Relaxed structures: Sc3In2N5

The outermost plane of Sc on both faces of a (100) film of Sc3In2N5 was replaced by Al, Ga or Y. The film has 20 atoms in its cell. They relaxed, at the in-plane lattice that an earlier step gave it.

A (100) film of Sc3In2N5, about 9 Å thick ({211} on the underlying cubic axes), relaxed in PBEsol (VASP):
20
Lattice="7.8203 0 0 0 3.2159 0 0 0 21.4043" pbc="T T F"
N 3.965 0 6.607
Sc 0.118 0 6.813
In 5.083 1.608 7.297
N 1.217 1.608 7.392
Sc 2.769 0 8.227
N 6.54 0 8.255
In 0.025 1.608 9.35
N 3.813 1.608 9.363
N 1.323 0 10.32
Sc 5.149 0 10.267
Sc 2.575 1.608 11.138
N 6.401 1.608 11.084
N 3.911 0 12.042
In 7.7 0 12.054
N 1.185 1.608 13.149
Sc 4.956 1.608 13.177
N 6.507 0 14.012
In 2.641 0 14.108
Sc 7.606 1.608 14.591
N 3.759 1.608 14.798

A (100) film of Sc3In2N5, about 9 Å thick ({211} on the underlying cubic axes), with Al for the outermost Sc, relaxed in PBEsol (VASP):
20
Lattice="7.8203 0 0 0 3.2159 0 0 0 21.1565" pbc="T T F"
N 4.056 0 6.495
Al 0.352 0 6.963
In 5.216 1.608 7.072
N 1.24 1.608 7.215
N 6.654 0 8
Sc 2.881 0 8.056
In 0.006 1.608 9.244
N 3.851 1.608 9.256
N 1.32 0 10.185
Sc 5.132 0 10.178
Sc 2.593 1.608 10.978
N 6.405 1.608 10.972
N 3.874 0 11.9
In 7.718 0 11.912
Sc 4.843 1.608 13.1
N 1.07 1.608 13.157
N 6.484 0 13.941
In 2.508 0 14.085
Al 7.372 1.608 14.193
N 3.668 1.608 14.662

A (100) film of Sc3In2N5, about 9 Å thick ({211} on the underlying cubic axes), with Ga for the outermost Sc, relaxed in PBEsol (VASP):
20
Lattice="7.8203 0 0 0 3.2159 0 0 0 21.1565" pbc="T T F"
N 4.06 0 6.486
Ga 0.394 0 6.881
In 5.219 1.608 7.056
N 1.338 1.608 7.247
N 6.662 0 7.97
Sc 2.888 0 8.051
In 0.011 1.608 9.233
N 3.864 1.608 9.262
N 1.313 0 10.189
Sc 5.128 0 10.194
Sc 2.596 1.608 10.963
N 6.411 1.608 10.968
N 3.86 0 11.894
In 7.713 0 11.923
Sc 4.836 1.608 13.106
N 1.063 1.608 13.186
N 6.386 0 13.909
In 2.506 0 14.101
Ga 7.331 1.608 14.276
N 3.664 1.608 14.67

A (100) film of Sc3In2N5, about 9 Å thick ({211} on the underlying cubic axes), with Y for the outermost Sc, relaxed in PBEsol (VASP):
20
Lattice="7.8203 0 0 0 3.2159 0 0 0 21.1565" pbc="T T F"
Y 0.113 0 6.479
N 3.926 0 6.472
In 5.047 1.608 7.19
N 1.276 1.608 7.283
Sc 2.751 0 8.144
N 6.516 0 8.134
In 0.008 1.608 9.208
N 3.818 1.608 9.246
Sc 5.161 0 10.142
N 1.322 0 10.176
Sc 2.563 1.608 11.015
N 6.402 1.608 10.98
N 3.906 0 11.91
In 7.716 0 11.949
N 1.209 1.608 13.022
Sc 4.974 1.608 13.012
N 6.448 0 13.874
In 2.677 0 13.966
N 3.798 1.608 14.684
Y 7.611 1.608 14.678
